PdNi3Sn4 (Pm)

This crystal was modelled from PdNi3Ge4 (Pm; itself made from NiGe by substitution) by replacing Ge by Sn.

Method
PBEsol: plane-wave DFT (VASP), gave the structure

Computing times, on virtual CPUs of a shared server
Method | k-points | One run
PBEsol (VASP) | 7×11×6 | 3.2 min on 8 CPUs
r2SCAN (VASP) | 7×11×6 | 6.5 min on 12 CPUs
One run is the wall time to compute the 8-atom cell from scratch, at fixed geometry with those k-points, plus any analysis of its bands, orbitals and charges, which differs between methods.

The density of states is a broadened average over interpolated bands, and can be 20% or more from the value at the Fermi level itself. The properties listed below are for a state with no moment on Ni.

Structure
data_PdNi3Sn4
_symmetry_space_group_name_H-M 'Pm'
_symmetry_Int_Tables_number 6
_cell_length_a 5.864
_cell_length_b 3.84
_cell_length_c 6.044
_cell_angle_alpha 90
_cell_angle_beta 90.01
_cell_angle_gamma 90
loop_
_atom_site_label
_atom_site_fract_x
_atom_site_fract_y
_atom_site_fract_z
Ni1 0.5073 0 0.3112
Ni2 0.0179 0 0.1888
Ni3 0.99 0.5 0.8163
Sn1 0.7028 0 0.911
Sn2 0.3043 0.5 0.1065
Sn3 0.1791 0 0.5957
Sn4 0.8098 0.5 0.3866
Pd1 0.4888 0.5 0.684

Properties
Property | PBEsol
Formation energy (eV/atom) | −0.327
Volume per atom (Å³) | 17.01
Density of states at E_F (states/eV per atom) | 0.29

It has no band gap in PBEsol. The machine-learned potential MACE-MPA-0 has no result, as it relaxes the crystal to another structure.